Relaxed structures: CaY2O4

In CaY2O4, every Ca atom was replaced by Mg, Zn or Cd. Each began in the structure of CaY2O4, and the atoms and the lattice relaxed within its symmetry.

CaY2O4 (Cmcm), relaxed in vdW-DF-cx (SIESTA):
{"group": "Cmcm", "cell": {"a": 3.297, "b": 10.996, "c": 10.804}, "sites": [["Ca", "4c", 0, 0.1121, 0.75], ["O", "4a", 0, 0, 0], ["O", "4c", 0, 0.4676, 0.75], ["O", "8f", 0, 0.2675, 0.1143], ["Y", "8f", 0, 0.3676, 0.5744]]}

MgY2O4 (Cmcm), unstable to distortion according to a learned potential, relaxed in PBEsol (our DFT code):
{"group": "Cmcm", "cell": {"a": 3.197, "b": 10.68, "c": 10.661}, "sites": [["Mg", "4c", 0, 0.1083, 0.75], ["O", "4a", 0, 0, 0], ["O", "4c", 0, 0.4852, 0.75], ["O", "8f", 0, 0.2707, 0.1179], ["Y", "8f", 0, 0.3684, 0.5776]]}

MgY2O4 (Cmcm), unstable to distortion according to a learned potential, relaxed in vdW-DF-cx (SIESTA):
{"group": "Cmcm", "cell": {"a": 3.211, "b": 10.75, "c": 10.67}, "sites": [["Mg", "4c", 0, 0.1099, 0.75], ["O", "4a", 0, 0, 0], ["O", "4c", 0, 0.4837, 0.75], ["O", "8f", 0, 0.2714, 0.1188], ["Y", "8f", 0, 0.3684, 0.5777]]}

ZnY2O4 (Cmcm), unstable to distortion according to a learned potential, relaxed in PBEsol (our DFT code):
{"group": "Cmcm", "cell": {"a": 3.215, "b": 10.593, "c": 10.719}, "sites": [["O", "4a", 0, 0, 0], ["O", "4c", 0, 0.491, 0.75], ["O", "8f", 0, 0.2687, 0.1159], ["Y", "8f", 0, 0.3684, 0.577], ["Zn", "4c", 0, 0.1066, 0.75]]}

ZnY2O4 (Cmcm), unstable to distortion according to a learned potential, relaxed in vdW-DF-cx (SIESTA):
{"group": "Cmcm", "cell": {"a": 3.221, "b": 10.636, "c": 10.697}, "sites": [["O", "4a", 0, 0, 0], ["O", "4c", 0, 0.4895, 0.75], ["O", "8f", 0, 0.27, 0.1177], ["Y", "8f", 0, 0.3688, 0.5776], ["Zn", "4c", 0, 0.1103, 0.75]]}

CdY2O4 (Cmcm), unstable to distortion according to a learned potential, relaxed in PBEsol (our DFT code):
{"group": "Cmcm", "cell": {"a": 3.27, "b": 10.779, "c": 10.888}, "sites": [["Cd", "4c", 0, 0.1174, 0.75], ["O", "4a", 0, 0, 0], ["O", "4c", 0, 0.4737, 0.75], ["O", "8f", 0, 0.2664, 0.1132], ["Y", "8f", 0, 0.3694, 0.5758]]}

CdY2O4 (Cmcm), unstable to distortion according to a learned potential, relaxed in r2SCAN+D3(BJ) (our DFT code):
{"group": "Cmcm", "cell": {"a": 3.274, "b": 10.82, "c": 10.894}, "sites": [["Cd", "4c", 0, 0.1175, 0.75], ["O", "4a", 0, 0, 0], ["O", "4c", 0, 0.4733, 0.75], ["O", "8f", 0, 0.2672, 0.1137], ["Y", "8f", 0, 0.3693, 0.5758]]}

CdY2O4 (Cmcm), unstable to distortion according to a learned potential, relaxed in vdW-DF-cx (SIESTA):
{"group": "Cmcm", "cell": {"a": 3.283, "b": 10.845, "c": 10.872}, "sites": [["Cd", "4c", 0, 0.1178, 0.75], ["O", "4a", 0, 0, 0], ["O", "4c", 0, 0.4728, 0.75], ["O", "8f", 0, 0.2668, 0.114], ["Y", "8f", 0, 0.3694, 0.5758]]}
